Relaxed structures: AuCu3Sn4

Films of AuCu3Sn4 with (10-10) faces were cut to different thicknesses. Each has the bulk's composition, and bare surfaces. The in-plane lattice was held at the bulk's, and all atoms relaxed.

AuCu3Sn4 (P-3m1), relaxed in PBEsol (VASP):
{"group": "P-3m1", "cell": {"a": 4.175, "c": 10.231}, "sites": [["Au", "1b", 0, 0, 0.5], ["Cu", "1a", 0, 0, 0], ["Cu", "2c", 0, 0, 0.2412], ["Sn", "2d", "1/3", "2/3", 0.3578], ["Sn", "2d", "1/3", "2/3", 0.8804]]}

The (10-10) surface of AuCu3Sn4 (P-3m1), 3.6 Å film, relaxed in PBEsol (VASP):
8
Lattice="4.1751 0 0 0 10.2314 0 0 0 15.4107" pbc="T T F"
Sn 0 3.702 6.673
Sn 0 8.986 6.871
Cu 2.088 7.719 7.63
Cu 2.088 0 7.705
Au 2.088 5.116 7.705
Cu 2.088 2.512 7.781
Sn 0 1.246 8.539
Sn 0 6.53 8.738

The (10-10) surface of AuCu3Sn4 (P-3m1), 7.2 Å film, relaxed in PBEsol (VASP):
16
Lattice="4.1751 0 0 0 10.2314 0 0 0 19.0267" pbc="T T F"
Sn 0 3.636 6.655
Sn 0 9.032 6.854
Au 2.088 5.123 7.701
Cu 2.088 -0.001 7.823
Cu 2.088 2.498 7.789
Cu 2.088 7.766 7.779
Sn 0 1.287 8.783
Sn 0 6.506 8.801
Sn 2.088 3.725 10.226
Sn 2.088 8.945 10.244
Cu 0 0.001 11.203
Cu 0 2.465 11.247
Cu 0 7.733 11.238
Au 0 5.108 11.326
Sn 2.088 1.199 12.173
Sn 2.088 6.596 12.372

The (10-10) surface of AuCu3Sn4 (P-3m1), 10.8 Å film, relaxed in PBEsol (VASP):
24
Lattice="4.1751 0 0 0 10.2314 0 0 0 22.6428" pbc="T T F"
Sn 0 3.648 6.655
Sn 0 9.093 6.739
Au 2.088 5.145 7.748
Cu 2.088 7.794 7.733
Cu 2.088 0.032 7.811
Cu 2.088 2.494 7.791
Sn 0 6.604 8.822
Sn 0 1.275 8.868
Sn 2.088 3.68 10.164
Sn 2.088 8.998 10.159
Cu 0 0 11.321
Cu 0 2.467 11.349
Au 0 5.116 11.321
Cu 0 7.765 11.293
Sn 2.088 1.234 12.484
Sn 2.088 6.551 12.479
Sn 0 3.627 13.821
Sn 0 8.956 13.775
Cu 2.088 10.199 14.832
Cu 2.088 2.437 14.91
Au 2.088 5.087 14.895
Cu 2.088 7.737 14.852
Sn 0 1.138 15.904
Sn 0 6.584 15.988
